Hexagonal Au4Ge3Si3 from first principles

This crystal was built from Pt4Sn3Si3 (P-6m2; itself made from Pt2Sn3 by substitution) by replacing Sn by Ge, then replacing Pt by Au.

How was it computed?
We optimised the atoms and lattice with plane-wave PBE in VASP, keeping the symmetry. For comparison we relaxed it with the machine-learned potential SevenNet-l3i5.

Computing times, on virtual CPUs of a shared server
Method | k-points | One run
PBE (VASP) | 9×9×3 | not given
rSCAN (GPAW) | 9×9×3 | 2.7 min on 4 CPUs
SevenNet-l3i5 | n/a | under 1 s on 1 CPU
One run is the wall time to compute the 10-atom cell from scratch, at fixed geometry with those k-points, plus any analysis of its bands, orbitals and charges, which differs between methods.

A machine-learned potential finds that this structure, once disturbed, distorts and gains at least 33 meV per atom. The density of states is a broadened average over interpolated bands, and can be 20% or more from the value at the Fermi level itself.

Where are the atoms?
Hexagonal, P-6m2 (No. 187), with a = 4.256 Å, c = 12.509 Å
Si 2i (2/3, 1/3, 0.1790), 1b (0, 0, 1/2)
Ge 2h (1/3, 2/3, 0.3230), 1a (0, 0, 0)
Au 2h (1/3, 2/3, 0.1149), 2i (2/3, 1/3, 0.3890)

What does the calculation predict?
Method | Formation energy (eV/atom) | Volume per atom (Å³) | Density of states at E_F (states/eV per atom)
PBE | 0.139 | 19.63 | 0.43
SevenNet-l3i5 | 0.173 | 19.73 | n/a

It has no band gap in PBE.

What is known of its stability?
At 0 K, SevenNet-l3i5 finds it unstable, with imaginary vibration at the zone centre (down to 99i cm⁻¹). In PBE it is unstable against its elements.